Computed properties of Pb2MgSSe2 (Immm)

This crystal was built from Pb2SnSSe2 (Immm; itself made from PbSe by substitution) by replacing Sn by Mg.

How was it computed?
The geometry is from PBEsol (VASP, 500 eV cutoff) under symmetry constraints. Single-point runs followed with the hybrid r2SCAN0 (VASP). Values from the machine-learned potential MACE-MPA-0 follow a separate relaxation.

Computing times, on virtual CPUs of a shared server
Method | k-points | One run
PBEsol (VASP) | 6×6×6 | 2 min on 1 CPU
SCAN (VASP) | 6×6×6 | 3.6 min on 1 CPU
r2SCAN0 (VASP) | 3×3×3 | 3.3 min on 1 CPU
MACE-MPA-0 | n/a | under 1 s on 1 CPU
One run is the wall time to compute the 6-atom cell from scratch, at fixed geometry with those k-points, plus any analysis of its bands, orbitals and charges, which differs between methods.

A machine-learned potential finds that this structure, once disturbed, distorts and gains at least 13 meV per atom. The r2SCAN0 k-mesh misses a band edge, which was reached by a step of 0.55 eV along the PBEsol bands. Spin-orbit coupling is left out of the properties listed below, though the crystal holds Pb. The formation energy's elemental references include the S8 molecule.

Where are the atoms?
The crystal is orthorhombic (Immm). Its primitive cell in extended XYZ format, in Å:
6
Lattice="-4.0546 0 0 0 5.9679 0 2.0273 -2.9839 -6.2169" pbc="T T T"
S 0 2.984 0
Se 0 2.984 -4.399
Se -2.027 0 -1.818
Mg 0 0 0
Pb 0 0 -4.202
Pb -2.027 2.984 -2.015

What is known of its stability?
At 0 K, MACE-MPA-0 finds it unstable, with imaginary vibration at the zone centre (down to 149i cm⁻¹).

What does the calculation predict?
Property | PBEsol | r2SCAN0 | MACE-MPA-0
Band gap (eV) | 0.57 | 2.02 | n/a
Formation energy (eV/atom) | −0.753 | n/a | −0.749
Volume per atom (Å³) | 25.07 | n/a | 26.42
Bulk modulus (GPa) | n/a | n/a | 48

In PBEsol the gap is indirect; the valence edge is mainly Se p and Pb s.